Crystal record: W2TeO9 (P4/mmm)

W2TeO9 was derived from W2MoO9 (P4/mmm; itself made from WO3 by substitution) by replacing Mo by Te.

Structure relaxed by r2SCAN in the program VASP. Also run on that structure: the hybrid HSE06 (VASP). Relaxed separately: PBEsol (VASP) and the machine-learned potential PET-OMat-S.

Computing times, on virtual CPUs of a shared Intel Xeon server
Method | k-points | One run
r2SCAN (VASP) | 9×9×3 | not given
r2SCAN (GPAW) | 9×9×3 | 2.4 min on 8 CPUs
PBEsol (VASP) | 9×9×3 | not given
MS2 (VASP) | 9×9×3 | not given
HSE06 (VASP) | 5×5×2 | not given
PET-OMat-S | n/a | under 1 s on 1 CPU
One run is the wall time to compute the 12-atom cell from scratch, at fixed geometry with those k-points, plus any analysis of its bands, orbitals and charges, which differs between methods.

A machine-learned potential finds that this structure, once disturbed, distorts and gains at least 16 meV per atom. Spin-orbit coupling is left out of the properties listed below, though the crystal holds Te and W. The density of states is a broadened average over interpolated bands, and can be 20% or more from the value at the Fermi level itself.

The crystal is tetragonal, P4/mmm (No. 123), with a = 3.791 Å, c = 11.355 Å. Its sites are O 2g (0, 0, 0.1655), 4i (0, 1/2, 0.3341), 2f (0, 1/2, 0), 1b (0, 0, 1/2); Te 1a (0, 0, 0); W 2g (0, 0, 0.3329).

Property | Method and value
Band gap (eV) | r2SCAN gives 0.64, HSE06 gives 1.47, PBEsol gives 0.00
Formation energy (eV/atom) | r2SCAN gives −1.809, PBEsol gives −1.727
Volume per atom (Å³) | r2SCAN gives 13.60, PBEsol gives 13.71, PET-OMat-S gives 14.24
Bulk modulus (GPa) | PET-OMat-S gives 189
Density of states within 0.4 eV of E_F (states/eV per atom) | PBEsol gives 0.18

In r2SCAN the gap is indirect; the valence edge is mainly O p; the conduction edge is mainly Te s and O p.

At 0 K, PET-OMat-S finds it unstable, with imaginary vibration in a supercell of 48 atoms (down to 184i cm⁻¹).